Relaxed structures: Ti3AlC2

In Ti3AlC2, one Ti atom in 24 (3-fold site) was replaced by Na, Sn or Sb. All runs used one cell of 48 atoms, in which the atoms and the lattice relaxed.

Na substituting for Ti (3-fold site) in Ti3AlC2 (P63/mmc), 1 in 24, relaxed in r2SCAN:
{"group": "P3m1", "cell": {"a": 6.148, "c": 18.818}, "sites": [["Al", "1b", "1/3", "2/3", 0.2499], ["Al", "1b", "1/3", "2/3", 0.7491], ["Al", "3d", 0.3332, 0.1666, 0.7492], ["Al", "3d", 0.3538, 0.1769, 0.2551], ["C", "1a", 0, 0, 0.5706], ["C", "1a", 0, 0, 0.9295], ["C", "1c", "2/3", "1/3", 0.0675], ["C", "1c", "2/3", "1/3", 0.4338], ["C", "3d", 0.0001, 0.5, 0.5706], ["C", "3d", 0.1664, 0.3328, 0.433], ["C", "3d", 0.174, 0.3479, 0.0636], ["C", "3d", 0.5005, 0.0011, 0.9274], ["Na", "1a", 0, 0, 0.1399], ["Ti", "1a", 0, 0, 0.3755], ["Ti", "1b", "1/3", "2/3", 0.5017], ["Ti", "1b", "1/3", "2/3", 0.9961], ["Ti", "1c", "2/3", "1/3", 0.6276], ["Ti", "1c", "2/3", "1/3", 0.8715], ["Ti", "3d", 0.006, 0.503, 0.1222], ["Ti", "3d", 0.1662, 0.3324, 0.8706], ["Ti", "3d", 0.1666, 0.3333, 0.6276], ["Ti", "3d", 0.3283, 0.1642, 0.9985], ["Ti", "3d", 0.3332, 0.1666, 0.5017], ["Ti", "3d", 0.5002, 0.0004, 0.3762]]}

Na substituting for Ti (3-fold site) in Ti3AlC2 (P63/mmc), 1 in 24, relaxed in PBEsol:
{"group": "P3m1", "cell": {"a": 6.11, "c": 18.688}, "sites": [["Al", "1b", "1/3", "2/3", 0.2497], ["Al", "1b", "1/3", "2/3", 0.7491], ["Al", "3d", 0.3333, 0.1666, 0.7492], ["Al", "3d", 0.3535, 0.1767, 0.2557], ["C", "1a", 0, 0, 0.5703], ["C", "1a", 0, 0, 0.9295], ["C", "1c", "2/3", "1/3", 0.0669], ["C", "1c", "2/3", "1/3", 0.434], ["C", "3d", 0, 0.5, 0.5703], ["C", "3d", 0.1664, 0.3328, 0.4333], ["C", "3d", 0.1735, 0.3469, 0.0636], ["C", "3d", 0.5004, 0.0009, 0.9277], ["Na", "1a", 0, 0, 0.1404], ["Ti", "1a", 0, 0, 0.3758], ["Ti", "1b", "1/3", "2/3", 0.5017], ["Ti", "1b", "1/3", "2/3", 0.9956], ["Ti", "1c", "2/3", "1/3", 0.6274], ["Ti", "1c", "2/3", "1/3", 0.8715], ["Ti", "3d", 0.006, 0.503, 0.1219], ["Ti", "3d", 0.166, 0.3321, 0.8706], ["Ti", "3d", 0.1667, 0.3333, 0.6274], ["Ti", "3d", 0.329, 0.1645, 0.9982], ["Ti", "3d", 0.3332, 0.1666, 0.5018], ["Ti", "3d", 0.5, 0.0001, 0.3764]]}

Na substituting for Ti (3-fold site) in Ti3AlC2 (P63/mmc), 1 in 24, relaxed in HSE06:
{"group": "P3m1", "cell": {"a": 6.122, "c": 18.747}, "sites": [["Al", "1b", "1/3", "2/3", 0.25], ["Al", "1b", "1/3", "2/3", 0.7491], ["Al", "3d", 0.333, 0.1665, 0.7492], ["Al", "3d", 0.3513, 0.1757, 0.2548], ["C", "1a", 0, 0, 0.5706], ["C", "1a", 0, 0, 0.9294], ["C", "1c", "2/3", "1/3", 0.0675], ["C", "1c", "2/3", "1/3", 0.4339], ["C", "3d", 0.0001, 0.5, 0.5707], ["C", "3d", 0.1664, 0.3329, 0.4332], ["C", "3d", 0.1741, 0.3483, 0.0633], ["C", "3d", 0.5006, 0.0012, 0.9273], ["Na", "1a", 0, 0, 0.1396], ["Ti", "1a", 0, 0, 0.3761], ["Ti", "1b", "1/3", "2/3", 0.5018], ["Ti", "1b", "1/3", "2/3", 0.9963], ["Ti", "1c", "2/3", "1/3", 0.6274], ["Ti", "1c", "2/3", "1/3", 0.8717], ["Ti", "3d", 0.0062, 0.5031, 0.1218], ["Ti", "3d", 0.1663, 0.3326, 0.8708], ["Ti", "3d", 0.1666, 0.3333, 0.6274], ["Ti", "3d", 0.3281, 0.1641, 0.9985], ["Ti", "3d", 0.3332, 0.1666, 0.5018], ["Ti", "3d", 0.5002, 0.0004, 0.3767]]}

Sn substituting for Ti (3-fold site) in Ti3AlC2 (P63/mmc), 1 in 24, relaxed in r2SCAN:
{"group": "P3m1", "cell": {"a": 6.15, "c": 18.701}, "sites": [["Al", "1b", "1/3", "2/3", 0.2501], ["Al", "1b", "1/3", "2/3", 0.7495], ["Al", "3d", 0.3325, 0.1662, 0.7493], ["Al", "3d", 0.3569, 0.1785, 0.2548], ["C", "1a", 0, 0, 0.5698], ["C", "1a", 0, 0, 0.93], ["C", "1c", "2/3", "1/3", 0.0681], ["C", "1c", "2/3", "1/3", 0.432], ["C", "3d", 0.1666, 0.3332, 0.4316], ["C", "3d", 0.1713, 0.3427, 0.0658], ["C", "3d", 0.5, 0, 0.5698], ["C", "3d", 0.5002, 0.0004, 0.9286], ["Sn", "1a", 0, 0, 0.1415], ["Ti", "1a", 0, 0, 0.3743], ["Ti", "1b", "1/3", "2/3", 0.5005], ["Ti", "1b", "1/3", "2/3", 0.9976], ["Ti", "1c", "2/3", "1/3", 0.6271], ["Ti", "1c", "2/3", "1/3", 0.8715], ["Ti", "3d", 0.0004, 0.5002, 0.3742], ["Ti", "3d", 0.002, 0.501, 0.1246], ["Ti", "3d", 0.1658, 0.3316, 0.8712], ["Ti", "3d", 0.1667, 0.3335, 0.6271], ["Ti", "3d", 0.3316, 0.1658, 0.9984], ["Ti", "3d", 0.3335, 0.1668, 0.5006]]}

Sn substituting for Ti (3-fold site) in Ti3AlC2 (P63/mmc), 1 in 24, relaxed in PBEsol:
{"group": "P3m1", "cell": {"a": 6.112, "c": 18.58}, "sites": [["Al", "1b", "1/3", "2/3", 0.2501], ["Al", "1b", "1/3", "2/3", 0.7495], ["Al", "3d", 0.333, 0.1665, 0.7493], ["Al", "3d", 0.3562, 0.1781, 0.2552], ["C", "1a", 0, 0, 0.5696], ["C", "1a", 0, 0, 0.9301], ["C", "1c", "2/3", "1/3", 0.0676], ["C", "1c", "2/3", "1/3", 0.4323], ["C", "3d", 0.1666, 0.3332, 0.432], ["C", "3d", 0.1715, 0.3429, 0.0653], ["C", "3d", 0.5, 0, 0.5696], ["C", "3d", 0.5002, 0.0005, 0.9287], ["Sn", "1a", 0, 0, 0.1412], ["Ti", "1a", 0, 0, 0.3747], ["Ti", "1b", "1/3", "2/3", 0.5006], ["Ti", "1b", "1/3", "2/3", 0.9973], ["Ti", "1c", "2/3", "1/3", 0.6269], ["Ti", "1c", "2/3", "1/3", 0.8716], ["Ti", "3d", 0.0006, 0.5003, 0.3745], ["Ti", "3d", 0.0021, 0.5011, 0.1244], ["Ti", "3d", 0.1658, 0.3315, 0.8713], ["Ti", "3d", 0.1667, 0.3335, 0.6268], ["Ti", "3d", 0.3317, 0.1659, 0.9983], ["Ti", "3d", 0.3336, 0.1668, 0.5007]]}

Sn substituting for Ti (3-fold site) in Ti3AlC2 (P63/mmc), 1 in 24, relaxed in HSE06:
{"group": "P3m1", "cell": {"a": 6.124, "c": 18.613}, "sites": [["Al", "1b", "1/3", "2/3", 0.25], ["Al", "1b", "1/3", "2/3", 0.7497], ["Al", "3d", 0.3319, 0.1659, 0.7494], ["Al", "3d", 0.3562, 0.1781, 0.2549], ["C", "1a", 0, 0, 0.5698], ["C", "1a", 0, 0, 0.9301], ["C", "1c", "2/3", "1/3", 0.0681], ["C", "1c", "2/3", "1/3", 0.432], ["C", "3d", 0.1666, 0.3332, 0.4317], ["C", "3d", 0.1716, 0.3433, 0.0656], ["C", "3d", 0.5, 0, 0.5698], ["C", "3d", 0.5001, 0.0002, 0.9286], ["Sn", "1a", 0, 0, 0.1408], ["Ti", "1a", 0, 0, 0.3747], ["Ti", "1b", "1/3", "2/3", 0.5004], ["Ti", "1b", "1/3", "2/3", 0.9975], ["Ti", "1c", "2/3", "1/3", 0.6268], ["Ti", "1c", "2/3", "1/3", 0.8717], ["Ti", "3d", 0.0003, 0.5001, 0.3744], ["Ti", "3d", 0.002, 0.501, 0.1244], ["Ti", "3d", 0.1655, 0.3311, 0.8714], ["Ti", "3d", 0.1668, 0.3335, 0.6269], ["Ti", "3d", 0.3317, 0.1658, 0.9985], ["Ti", "3d", 0.3336, 0.1668, 0.5006]]}

Sb substituting for Ti (3-fold site) in Ti3AlC2 (P63/mmc), 1 in 24, relaxed in r2SCAN:
{"group": "P3m1", "cell": {"a": 6.15, "c": 18.679}, "sites": [["Al", "1b", "1/3", "2/3", 0.2495], ["Al", "1b", "1/3", "2/3", 0.7495], ["Al", "3d", 0.3324, 0.1662, 0.7494], ["Al", "3d", 0.3578, 0.1789, 0.255], ["C", "1a", 0, 0, 0.5696], ["C", "1a", 0, 0, 0.93], ["C", "1c", "2/3", "1/3", 0.0682], ["C", "1c", "2/3", "1/3", 0.4317], ["C", "3d", 0.1665, 0.3331, 0.4313], ["C", "3d", 0.1698, 0.3397, 0.0664], ["C", "3d", 0.5, 0, 0.5697], ["C", "3d", 0.5001, 0.0001, 0.9289], ["Sb", "1a", 0, 0, 0.1423], ["Ti", "1a", 0, 0, 0.3738], ["Ti", "1b", "1/3", "2/3", 0.5003], ["Ti", "1b", "1/3", "2/3", 0.9977], ["Ti", "1c", "2/3", "1/3", 0.6271], ["Ti", "1c", "2/3", "1/3", 0.8715], ["Ti", "3d", 0.001, 0.5005, 0.3738], ["Ti", "3d", 0.0013, 0.5006, 0.125], ["Ti", "3d", 0.1659, 0.3318, 0.8713], ["Ti", "3d", 0.1667, 0.3333, 0.627], ["Ti", "3d", 0.3322, 0.1661, 0.9982], ["Ti", "3d", 0.3336, 0.1668, 0.5004]]}

Sb substituting for Ti (3-fold site) in Ti3AlC2 (P63/mmc), 1 in 24, relaxed in PBEsol:
{"group": "P3m1", "cell": {"a": 6.113, "c": 18.559}, "sites": [["Al", "1b", "1/3", "2/3", 0.2495], ["Al", "1b", "1/3", "2/3", 0.7494], ["Al", "3d", 0.3326, 0.1663, 0.7493], ["Al", "3d", 0.3566, 0.1783, 0.2555], ["C", "1a", 0, 0, 0.5694], ["C", "1a", 0, 0, 0.9301], ["C", "1c", "2/3", "1/3", 0.0677], ["C", "1c", "2/3", "1/3", 0.432], ["C", "3d", 0.1666, 0.3331, 0.4317], ["C", "3d", 0.17, 0.3401, 0.0659], ["C", "3d", 0.5, 0.0001, 0.5694], ["C", "3d", 0.5001, 0.0002, 0.9289], ["Sb", "1a", 0, 0, 0.1417], ["Ti", "1a", 0, 0, 0.3742], ["Ti", "1b", "1/3", "2/3", 0.5004], ["Ti", "1b", "1/3", "2/3", 0.9974], ["Ti", "1c", "2/3", "1/3", 0.6268], ["Ti", "1c", "2/3", "1/3", 0.8716], ["Ti", "3d", 0.0012, 0.5006, 0.3742], ["Ti", "3d", 0.0014, 0.5007, 0.1246], ["Ti", "3d", 0.1659, 0.3317, 0.8714], ["Ti", "3d", 0.1667, 0.3333, 0.6267], ["Ti", "3d", 0.3324, 0.1662, 0.9981], ["Ti", "3d", 0.3336, 0.1668, 0.5005]]}

Sb substituting for Ti (3-fold site) in Ti3AlC2 (P63/mmc), 1 in 24, relaxed in HSE06:
{"group": "P3m1", "cell": {"a": 6.124, "c": 18.582}, "sites": [["Al", "1b", "1/3", "2/3", 0.2492], ["Al", "1b", "1/3", "2/3", 0.7496], ["Al", "3d", 0.3318, 0.1659, 0.7494], ["Al", "3d", 0.3567, 0.1783, 0.255], ["C", "1a", 0, 0, 0.5696], ["C", "1a", 0, 0, 0.9301], ["C", "1c", "2/3", "1/3", 0.0683], ["C", "1c", "2/3", "1/3", 0.4316], ["C", "3d", 0.1666, 0.3331, 0.4313], ["C", "3d", 0.17, 0.3399, 0.0664], ["C", "3d", 0.5, 0, 0.5696], ["C", "3d", 0.5, 0.0001, 0.9289], ["Sb", "1a", 0, 0, 0.1415], ["Ti", "1a", 0, 0, 0.3742], ["Ti", "1b", "1/3", "2/3", 0.5001], ["Ti", "1b", "1/3", "2/3", 0.9978], ["Ti", "1c", "2/3", "1/3", 0.6268], ["Ti", "1c", "2/3", "1/3", 0.8718], ["Ti", "3d", 0.0011, 0.5005, 0.3739], ["Ti", "3d", 0.0012, 0.5006, 0.1249], ["Ti", "3d", 0.1657, 0.3313, 0.8716], ["Ti", "3d", 0.1667, 0.3334, 0.6267], ["Ti", "3d", 0.3322, 0.1661, 0.9984], ["Ti", "3d", 0.3337, 0.1668, 0.5003]]}
